Relaxed structures: CaPb3I8

Sheets with different numbers of (0001) layers were taken from layered CaPb3I8, stacked as in the bulk. Each sheet stands free in vacuum, and its atoms and in-plane lattice relaxed.

A sheet of CaPb3I8 (P-3m1), 1 layer, relaxed in PBE+D3(BJ):
12
Lattice="9.0734 0 0 -4.5367 7.8578 0 0 0 16.8004" pbc="T T F"
I 0 5.239 6.486
I 2.196 1.268 6.553
I 6.877 1.268 6.553
I 4.537 5.322 6.553
Ca 0 0 8.4
Pb 4.537 0 8.4
Pb -2.268 3.929 8.4
Pb 2.268 3.929 8.4
I 0 2.536 10.248
I -2.341 6.59 10.248
I 2.34 6.59 10.248
I 4.537 2.619 10.314

A sheet of CaPb3I8 (P-3m1), 2 layers, relaxed in PBE+D3(BJ):
24
Lattice="9.0779 0 0 -4.5389 7.8617 0 0 0 23.7356" pbc="T T F"
I 2.2 1.27 6.541
I 6.878 1.27 6.541
I 0 5.241 6.482
I 4.539 5.322 6.541
Ca 0 0 8.379
Pb 4.539 0.002 8.39
Pb 2.271 3.93 8.39
Pb 6.807 3.93 8.39
I 0 2.533 10.222
I -2.345 6.595 10.222
I 2.345 6.595 10.222
I 4.539 2.621 10.297
I 0 5.241 13.438
I 2.194 1.267 13.513
I 6.884 1.267 13.513
I 4.539 5.328 13.513
Pb -2.268 3.932 15.346
Pb 2.268 3.932 15.346
Pb 0 7.86 15.346
Ca 0 0 15.357
I 0 2.54 17.194
I -2.339 6.592 17.194
I 2.339 6.592 17.194
I 4.539 2.621 17.254
